ScIn3AlN5 (R3m)

The starting structure is that of InN (F-43m), with 1/5 of the In replaced by Sc and 1/5 of the In replaced by Al in one ordered arrangement.

Our DFT code relaxed the cell in HSE06, with our DFT code's soft PAW datasets, plane waves to 420 eV, Gaussian smearing of 0.02 eV, and energies, forces and stresses corrected to twice the k-points along each axis by r2SCAN's change. A copy was also relaxed with r2SCAN (our DFT code) and the machine-learned potential SevenNet-l3i5.

Computing times, on virtual CPUs of a shared AMD EPYC server
Method | k-points | One run
HSE06 (our DFT code) | 5×5×5 | 68 s on 2 CPUs
r2SCAN (our DFT code) | 9×9×9 | 2.3 min on 1 CPU
TM (VASP) | 9×9×9 | not given
r2SCAN+D3(BJ) (our DFT code) | 9×9×9 | 76 s on 1 CPU
DD-RSH-CAM (our DFT code) | 5×5×5 | 1.9 min on 2 CPUs
SevenNet-l3i5 | n/a | under 1 s on 1 CPU
One run is the wall time to compute the 10-atom cell from scratch, at fixed geometry with those k-points, plus any analysis of its bands, orbitals and charges, which differs between methods. One run of DD-RSH-CAM (our DFT code) leaves out the run for its permittivity. Semilocal runs correct the energies, forces and stresses of HSE06 (our DFT code) for a coarse k-mesh, and a single run's time leaves them out.

The HSE06 k-mesh is coarse, which can put its gap about 0.05 eV off.

The crystal is trigonal (R3m). Its primitive cell in JSON:
{"lattice_angstrom": [[2.9631, 1.7107, 0.0], [-2.9631, 1.7107, 0.0], [0.9877, -1.7107, 14.0364]], "species": ["N", "N", "N", "N", "N", "Al", "Sc", "In", "In", "In"], "fractional": [[0.0466, 0.0932, 0.1397], [0.4456, 0.8913, 0.3369], [0.8489, 0.6979, 0.5468], [0.2518, 0.5037, 0.7555], [0.6557, 0.3114, 0.9672], [0.0021, 0.0041, 0.0062], [0.3963, 0.7925, 0.1888], [0.798, 0.5961, 0.3941], [0.2009, 0.4018, 0.6027], [0.604, 0.208, 0.812]]}

Property | Method and value
Band gap (eV) | HSE06 gives 1.48, r2SCAN gives 0.83
Formation energy (eV/atom) | HSE06 gives −0.516, r2SCAN gives −0.662, SevenNet-l3i5 gives −0.499
Volume per atom (Å³) | HSE06 gives 14.23, r2SCAN gives 14.33, SevenNet-l3i5 gives 14.70
Bulk modulus (GPa) | SevenNet-l3i5 gives 136

In HSE06 the gap is nearly direct.

At 0 K, HSE06 finds no imaginary vibration at the zone centre.